Relaxed structures: ZrTiO4

A uniaxial stress strained ZrTiO4 along [100]. Positive strain is tensile. Indices refer to the conventional cell of the ordered crystal (Pmn21). The atoms and the rest of the lattice relaxed, so that the only stress is the imposed one.

ZrTiO4 (Pmn21), +1% uniaxial strain along [100], relaxed in PBE (Quantum ESPRESSO):
{"group": "Pmn2_1", "cell": {"a": 3.969, "b": 6.294, "c": 9.281}, "sites": [["O", "2a", 0, 0.0084, 0.7575], ["O", "2a", 0, 0.2507, 0.0769], ["O", "2a", 0, 0.4854, 0.7544], ["O", "2a", 0, 0.7508, 0.4103], ["Ti", "2a", 0, 0.2484, 0.8632], ["Zr", "2a", 0, 0.7484, 0.6378]]}

ZrTiO4 (Pmn21), +2% uniaxial strain along [100], relaxed in PBE (Quantum ESPRESSO):
{"group": "Pmn2_1", "cell": {"a": 4.008, "b": 6.31, "c": 9.198}, "sites": [["O", "2a", 0, 0.0091, 0.7572], ["O", "2a", 0, 0.2506, 0.0781], ["O", "2a", 0, 0.4856, 0.7545], ["O", "2a", 0, 0.7507, 0.4095], ["Ti", "2a", 0, 0.2486, 0.8634], ["Zr", "2a", 0, 0.7486, 0.6373]]}

ZrTiO4 (Pmn21), +3% uniaxial strain along [100], relaxed in PBE (Quantum ESPRESSO):
{"group": "Pmn2_1", "cell": {"a": 4.047, "b": 6.326, "c": 9.117}, "sites": [["O", "2a", 0, 0.0096, 0.757], ["O", "2a", 0, 0.2506, 0.0793], ["O", "2a", 0, 0.4856, 0.7545], ["O", "2a", 0, 0.7507, 0.4087], ["Ti", "2a", 0, 0.2487, 0.8637], ["Zr", "2a", 0, 0.7487, 0.6369]]}

ZrTiO4 (Pmn21), +3% uniaxial strain along [100], other dimensions held, relaxed in PBE (Quantum ESPRESSO):
{"group": "Pmn2_1", "cell": {"a": 4.047, "b": 6.279, "c": 9.368}, "sites": [["O", "2a", 0, 0.0113, 0.7561], ["O", "2a", 0, 0.2502, 0.0767], ["O", "2a", 0, 0.4877, 0.7557], ["O", "2a", 0, 0.7502, 0.4117], ["Ti", "2a", 0, 0.2497, 0.8641], ["Zr", "2a", 0, 0.7497, 0.6358]]}
